Relaxed structures: SrP3

In SrP3, every P atom was replaced by As or Sb. Each began in the structure of SrP3, and the atoms and the lattice relaxed within its symmetry.

SrP3 (C2/m), relaxed in r2SCAN (our DFT code):
{"group": "C2/m", "cell": {"a": 11.412, "b": 7.537, "c": 4.571, "beta": 113.01}, "sites": [["P", "4i", 0.0964, 0.5, 0.9913], ["P", "8j", 0.0886, 0.2612, 0.7144], ["Sr", "4i", 0.1773, 0, 0.3165]]}

SrP3 (C2/m), relaxed in PBEsol (our DFT code):
{"group": "C2/m", "cell": {"a": 11.184, "b": 7.463, "c": 4.512, "beta": 113.21}, "sites": [["P", "4i", 0.0997, 0.5, 0.0017], ["P", "8j", 0.0909, 0.2594, 0.7177], ["Sr", "4i", 0.1751, 0, 0.3157]]}

SrP3 (C2/m), relaxed in N12 (VASP):
{"group": "C2/m", "cell": {"a": 11.199, "b": 7.428, "c": 4.498, "beta": 112.92}, "sites": [["P", "4i", 0.0974, 0.5, 0.9941], ["P", "8j", 0.0891, 0.2607, 0.7147], ["Sr", "4i", 0.1763, 0, 0.315]]}

SrP3 (C2/m), relaxed in r2SCANh (our DFT code):
{"group": "C2/m", "cell": {"a": 11.407, "b": 7.529, "c": 4.564, "beta": 113.04}, "sites": [["P", "4i", 0.0959, 0.5, 0.9911], ["P", "8j", 0.0885, 0.2618, 0.7141], ["Sr", "4i", 0.1772, 0, 0.3166]]}

SrP3 (C2/m), relaxed in HSE06 (our DFT code):
{"group": "C2/m", "cell": {"a": 11.395, "b": 7.526, "c": 4.555, "beta": 113.26}, "sites": [["P", "4i", 0.0961, 0.5, 0.9939], ["P", "8j", 0.089, 0.2622, 0.715], ["Sr", "4i", 0.1769, 0, 0.3167]]}

SrAs3 (C2/m), relaxed in r2SCAN (our DFT code):
{"group": "C2/m", "cell": {"a": 11.823, "b": 7.903, "c": 4.843, "beta": 113.26}, "sites": [["As", "4i", 0.1059, 0.5, 0.0174], ["As", "8j", 0.0968, 0.2488, 0.7211], ["Sr", "4i", 0.1765, 0, 0.3078]]}

SrAs3 (C2/m), relaxed in PBEsol (our DFT code):
{"group": "C2/m", "cell": {"a": 11.543, "b": 7.807, "c": 4.814, "beta": 113.44}, "sites": [["As", "4i", 0.11, 0.5, 0.0285], ["As", "8j", 0.0996, 0.2462, 0.7257], ["Sr", "4i", 0.1736, 0, 0.3061]]}

SrAs3 (C2/m), relaxed in N12 (VASP):
{"group": "C2/m", "cell": {"a": 11.584, "b": 7.801, "c": 4.82, "beta": 113.35}, "sites": [["As", "4i", 0.1083, 0.5, 0.023], ["As", "8j", 0.0975, 0.2478, 0.7237], ["Sr", "4i", 0.174, 0, 0.3063]]}

SrAs3 (C2/m), relaxed in r2SCANh (our DFT code):
{"group": "C2/m", "cell": {"a": 11.822, "b": 7.896, "c": 4.83, "beta": 113.31}, "sites": [["As", "4i", 0.1053, 0.5, 0.0167], ["As", "8j", 0.0967, 0.2498, 0.7207], ["Sr", "4i", 0.1766, 0, 0.3081]]}

SrAs3 (C2/m), relaxed in HSE06 (our DFT code):
{"group": "C2/m", "cell": {"a": 11.805, "b": 7.897, "c": 4.84, "beta": 113.63}, "sites": [["As", "4i", 0.1058, 0.5, 0.0197], ["As", "8j", 0.0974, 0.2499, 0.7225], ["Sr", "4i", 0.1759, 0, 0.3077]]}

SrSb3 (C2/m), relaxed in PBEsol (our DFT code):
{"group": "C2/m", "cell": {"a": 12.597, "b": 8.599, "c": 5.133, "beta": 111.99}, "sites": [["Sb", "4i", 0.1197, 0.5, 0.0673], ["Sb", "8j", 0.1092, 0.2377, 0.7257], ["Sr", "4i", 0.1738, 0, 0.2886]]}

SrSb3 (C2/m), relaxed in N12 (VASP):
{"group": "C2/m", "cell": {"a": 12.504, "b": 8.586, "c": 5.188, "beta": 111.95}, "sites": [["Sb", "4i", 0.1202, 0.5, 0.0643], ["Sb", "8j", 0.1083, 0.2378, 0.7277], ["Sr", "4i", 0.1726, 0, 0.289]]}

SrSb3 (C2/m), relaxed in HSE06 (our DFT code):
{"group": "C2/m", "cell": {"a": 12.984, "b": 8.722, "c": 5.185, "beta": 113.09}, "sites": [["Sb", "4i", 0.1144, 0.5, 0.0514], ["Sb", "8j", 0.1066, 0.2393, 0.7248], ["Sr", "4i", 0.1788, 0, 0.2935]]}

SrAs3 (C2/m), held on the lattice of SrP3, relaxed in r2SCAN (our DFT code):
{"group": "C2/m", "cell": {"a": 11.411, "b": 7.537, "c": 4.571, "beta": 113.0}, "sites": [["As", "4i", 0.1099, 0.5, 0.0406], ["As", "8j", 0.1002, 0.2465, 0.7212], ["Sr", "4i", 0.1729, 0, 0.3]]}

SrAs3 (C2/m), held on the lattice of SrP3, relaxed in PBEsol (our DFT code):
{"group": "C2/m", "cell": {"a": 11.184, "b": 7.464, "c": 4.512, "beta": 113.21}, "sites": [["As", "4i", 0.1139, 0.5, 0.0581], ["As", "8j", 0.1037, 0.2472, 0.7237], ["Sr", "4i", 0.1682, 0, 0.295]]}

SrAs3 (C2/m), held on the lattice of SrP3, relaxed in N12 (VASP):
{"group": "C2/m", "cell": {"a": 11.199, "b": 7.429, "c": 4.497, "beta": 112.92}, "sites": [["As", "4i", 0.1127, 0.5, 0.0545], ["As", "8j", 0.1017, 0.2476, 0.7227], ["Sr", "4i", 0.1693, 0, 0.2955]]}

SrAs3 (C2/m), held on the lattice of SrP3, relaxed in HSE06 (our DFT code):
{"group": "C2/m", "cell": {"a": 11.395, "b": 7.527, "c": 4.555, "beta": 113.26}, "sites": [["As", "4i", 0.1099, 0.5, 0.0442], ["As", "8j", 0.101, 0.2477, 0.7219], ["Sr", "4i", 0.1717, 0, 0.2993]]}
